Relaxed structures: CaAg

Films of CaAg with (100) faces were cut to different thicknesses. Each has the bulk's composition, and bare surfaces. The in-plane lattice was held at the bulk's, and all atoms relaxed.

CaAg (Cmcm), relaxed in PBE (VASP):
{"group": "Cmcm", "cell": {"a": 4.126, "b": 11.5, "c": 4.621}, "sites": [["Ag", "4c", 0, 0.4246, 0.25], ["Ca", "4c", 0, 0.1418, 0.25]]}

CaAg (Cmcm), relaxed in PBE+D3(BJ) (CP2K):
{"group": "Cmcm", "cell": {"a": 4.03, "b": 11.299, "c": 4.57}, "sites": [["Ag", "4c", 0, 0.4233, 0.25], ["Ca", "4c", 0, 0.1424, 0.25]]}

The (100) surface of CaAg (Cmcm), 4.1 Å film, relaxed in PBE+D3(BJ) (CP2K):
8
Lattice="11.2993 0 0 0 4.5691 0 0 0 15.0573" pbc="T T F"
Ca 7.376 1.142 6.404
Ca 3.923 3.427 6.404
Ag 10.468 1.142 6.817
Ag 0.831 3.427 6.817
Ag 4.818 1.142 8.24
Ag 6.481 3.427 8.24
Ca 1.726 1.142 8.653
Ca 9.573 3.427 8.653

The (100) surface of CaAg (Cmcm), 6.2 Å film, relaxed in PBE (VASP):
12
Lattice="11.5 0 0 0 4.6215 0 0 0 17.1146" pbc="T T F"
Ag 10.648 1.155 6.501
Ag 0.852 3.466 6.501
Ca 7.463 1.155 6.631
Ca 4.037 3.466 6.631
Ca 1.567 1.155 8.557
Ag 4.869 1.155 8.557
Ag 6.631 3.466 8.557
Ca 9.933 3.466 8.557
Ca 7.463 1.155 10.484
Ca 4.037 3.466 10.484
Ag 10.648 1.155 10.613
Ag 0.852 3.466 10.613

The (100) surface of CaAg (Cmcm), 6.2 Å film, relaxed in PBE+D3(BJ) (CP2K):
12
Lattice="11.2993 0 0 0 4.5691 0 0 0 17.1146" pbc="T T F"
Ag 10.455 1.142 6.519
Ag 0.845 3.427 6.519
Ca 7.318 1.142 6.573
Ca 3.982 3.427 6.573
Ca 1.563 1.142 8.557
Ag 4.778 1.142 8.557
Ag 6.522 3.427 8.557
Ca 9.736 3.427 8.557
Ca 7.318 1.142 10.542
Ca 3.982 3.427 10.542
Ag 10.455 1.142 10.595
Ag 0.845 3.427 10.595

The (100) surface of CaAg (Cmcm), 8.2 Å film, relaxed in PBE+D3(BJ) (CP2K):
16
Lattice="11.2993 0 0 0 4.5691 0 0 0 19.1719" pbc="T T F"
Ca 7.361 1.142 6.573
Ca 3.938 3.427 6.573
Ag 10.474 1.142 6.661
Ag 0.825 3.427 6.661
Ag 4.783 1.142 8.42
Ag 6.516 3.427 8.42
Ca 1.59 1.142 8.649
Ca 9.709 3.427 8.649
Ca 7.24 1.142 10.523
Ca 4.059 3.427 10.523
Ag 10.432 1.142 10.752
Ag 0.867 3.427 10.752
Ag 4.825 1.142 12.511
Ag 6.475 3.427 12.511
Ca 1.711 1.142 12.599
Ca 9.588 3.427 12.599
